Relaxed structures: MoN

Shear strain was applied to MoN between [0001] and [11-20]. The strain is the decrease of the right angle between them, in hundredths of a radian. Only the atoms relaxed in the strained cells.

MoN (P63/mmc), unstable to distortion according to a learned potential, relaxed in PBEsol (Quantum ESPRESSO):
{"group": "P6_3/mmc", "cell": {"a": 2.827, "c": 5.639}, "sites": [["Mo", "2a", 0, 0, 0], ["N", "2d", "1/3", "2/3", 0.75]]}

MoN (P63/mmc), +1.5% shear strain between [0001] and [11-20], relaxed in PBEsol (Quantum ESPRESSO):
{"group": "C2/c", "cell": {"a": 2.827, "b": 4.897, "c": 5.639, "beta": 90.86}, "sites": [["Mo", "4a", 0, 0, 0], ["N", "4e", 0, 0.3333, 0.25]]}

MoN (P63/mmc), +3% shear strain between [0001] and [11-20], relaxed in PBEsol (Quantum ESPRESSO):
{"group": "C2/c", "cell": {"a": 2.828, "b": 4.897, "c": 5.639, "beta": 91.72}, "sites": [["Mo", "4a", 0, 0, 0], ["N", "4e", 0, 0.333, 0.25]]}

MoN (P63/mmc), +4.5% shear strain between [0001] and [11-20], relaxed in PBEsol (Quantum ESPRESSO):
{"group": "C2/c", "cell": {"a": 2.828, "b": 4.897, "c": 5.64, "beta": 92.58}, "sites": [["Mo", "4a", 0, 0, 0], ["N", "4e", 0, 0.3327, 0.25]]}
